Relaxed structures: Pb3SnS4

In Pb3SnS4, one Sn atom in 4 was replaced by Cu, Sb or Bi. All runs used one cell of 32 atoms, in which the atoms and the lattice relaxed.

Cu substituting for Sn in Pb3SnS4 (Pm), 1 in 4, relaxed in rVV10:
32
Lattice="-7.2532 0 7.3824 5.9272 -8.4206 0.9873 5.9272 8.4206 0.9873" pbc="T T T"
Pb 1.34 2.086 1.312
Pb 1.333 -2.105 1.358
S 4.256 6.315 1.744
S 4.253 -6.321 1.756
S 4.258 -2.105 1.774
S 4.253 2.11 1.756
Pb 7.27 -2.105 2.309
Pb 7.267 2.124 2.299
Pb -2.016 -0.041 2.917
S 0.972 4.066 3.333
S 0.962 -4.176 3.363
S 0.962 -0.034 3.363
Pb 3.976 -4.206 3.888
Pb 3.976 -0.004 3.888
Pb 3.911 4.251 3.904
S 6.899 0.145 4.32
S -2.523 -2.105 4.936
S -2.494 2.094 4.926
Sn 0.737 -6.457 5.453
Sn 0.691 -2.105 5.531
Sn 0.737 2.247 5.453
S 3.335 -2.105 5.903
S 3.433 2.116 5.913
S -5.587 -0.101 6.288
Cu 1.175 6.315 6.54
Pb -2.594 4.238 7.046
Pb -2.59 -4.216 7.084
Pb -2.59 0.006 7.084
S 0.34 4.311 7.276
S 0.317 -4.162 7.507
S 0.317 -0.048 7.507
Pb 3.333 -0.028 8.033

Cu substituting for Sn in Pb3SnS4 (Pm), 1 in 4, relaxed in r2SCAN+rVV10:
32
Lattice="-7.164 0 7.2706 5.8467 -8.305 0.9649 5.8467 8.305 0.9649" pbc="T T T"
Pb 1.325 -2.076 1.325
Pb 1.328 2.047 1.295
S 4.19 -6.23 1.743
S 4.2 -2.076 1.726
S 4.19 2.078 1.743
S 4.2 6.229 1.717
Pb 7.184 -2.076 2.239
Pb 7.175 2.105 2.26
Pb -1.985 -0.041 2.876
S 0.977 -4.116 3.284
S 0.977 -0.036 3.284
S 0.971 3.969 3.312
Pb 3.904 -4.149 3.812
Pb 3.904 -0.003 3.812
Pb 3.862 4.194 3.84
S 6.818 0.184 4.277
S -2.537 2.074 4.833
S -2.495 -2.076 4.873
Sn 0.715 -6.388 5.34
Sn 0.715 2.236 5.34
Sn 0.684 -2.076 5.48
S 3.269 -2.076 5.822
S 3.31 2.078 5.798
S -5.503 -0.086 6.163
Cu 1.158 6.229 6.45
Pb -2.568 4.174 6.938
Pb -2.568 -4.151 6.955
Pb -2.568 -0.002 6.955
S 0.344 4.239 7.128
S 0.315 -4.037 7.409
S 0.315 -0.116 7.409
Pb 3.278 -0.021 7.903

Sb substituting for Sn in Pb3SnS4 (Pm), 1 in 4, relaxed in rVV10:
32
Lattice="-7.2595 0 7.4158 5.9359 -8.4593 0.9954 5.9359 8.4593 0.9954" pbc="T T T"
Pb 1.348 -2.115 1.368
Pb 1.355 2.123 1.357
S 4.303 -6.349 1.795
S 4.279 -2.115 1.796
S 4.303 2.12 1.795
S 4.279 6.345 1.796
Pb 7.289 -2.115 2.324
Pb 7.291 2.107 2.352
Pb -1.962 0.012 2.905
S 0.982 -4.261 3.44
S 0.982 0.032 3.44
S 0.993 4.174 3.396
Pb 3.986 -4.224 3.92
Pb 3.986 -0.006 3.92
Pb 3.973 4.218 3.901
S 6.928 0.056 4.392
S -2.588 -2.115 4.973
S -2.468 2.115 4.977
Sn 0.745 -6.32 5.481
Sn 0.745 2.09 5.481
Sn 0.723 -2.115 5.59
Sb 0.739 6.345 5.67
S 3.454 -2.115 5.976
S 3.467 2.115 5.972
S -5.584 -0.159 6.453
Pb -2.591 -4.255 7.145
Pb -2.591 0.026 7.145
Pb -2.639 4.232 7.11
S 0.352 4.389 7.448
S 0.336 -4.208 7.551
S 0.336 -0.022 7.551
Pb 3.296 -0.002 8.106

Sb substituting for Sn in Pb3SnS4 (Pm), 1 in 4, relaxed in r2SCAN+rVV10 (doubtful: this method may have relaxed the cell to another structure than the given one):
32
Lattice="-7.0899 0 7.1496 5.8607 -8.5165 1.0218 5.8607 8.5165 1.0218" pbc="T T T"
Pb 1.374 2.123 1.304
Pb 1.355 -2.129 1.355
S 4.234 -2.129 1.74
S 4.287 -6.381 1.77
S 4.287 2.123 1.77
S 4.236 6.387 1.77
Pb 7.235 2.135 2.326
Pb 7.219 -2.129 2.365
Pb -1.912 0.031 2.794
S 1.028 4.025 3.339
S 1.025 -4.416 3.356
S 1.025 0.158 3.356
Pb 3.949 -4.262 3.84
Pb 3.949 0.004 3.84
Pb 3.949 4.227 3.815
S 6.889 0.233 4.361
S -2.549 -2.129 4.782
S -2.504 2.144 4.761
Sn 0.768 -6.36 5.257
Sn 0.768 2.102 5.257
Sn 0.736 -2.129 5.545
Sb 0.788 6.387 5.588
S 3.369 -2.129 5.827
S 3.357 2.114 5.782
S -5.402 -0.276 6.285
Pb -2.463 -4.274 6.919
Pb -2.463 0.016 6.919
Pb -2.537 4.269 6.879
S 0.458 4.534 7.307
S 0.44 -4.065 7.447
S 0.44 -0.193 7.447
Pb 3.324 -0.011 7.901

Bi substituting for Sn in Pb3SnS4 (Pm), 1 in 4, relaxed in rVV10:
32
Lattice="-7.3004 0 7.424 5.9368 -8.4777 0.9643 5.9368 8.4777 0.9643" pbc="T T T"
Pb 1.34 -2.119 1.311
Pb 1.335 2.12 1.294
S 4.288 -6.358 1.773
S 4.265 -2.119 1.766
S 4.288 2.119 1.773
S 4.264 6.358 1.771
Pb 7.282 -2.119 2.242
Pb 7.272 2.119 2.259
Pb -1.968 0.007 2.908
S 0.965 -4.242 3.437
S 0.965 0.003 3.437
S 0.96 4.276 3.449
Pb 3.949 -4.244 3.868
Pb 3.949 0.006 3.868
Pb 3.968 4.231 3.872
S 6.897 -0.037 4.413
S -2.446 -2.119 4.984
S -2.496 2.122 4.975
Sn 0.709 -6.33 5.497
Sn 0.691 -2.119 5.495
Sn 0.709 2.091 5.497
Bi 0.665 6.358 5.489
S 3.441 2.117 5.94
S 3.572 -2.119 5.962
S -5.638 -0.037 6.553
Pb -2.651 -4.246 7.105
Pb -2.651 0.007 7.105
Pb -2.67 4.234 7.103
S 0.3 -4.241 7.528
S 0.3 0.002 7.528
S 0.299 4.276 7.517
Pb 3.267 0.005 8.067
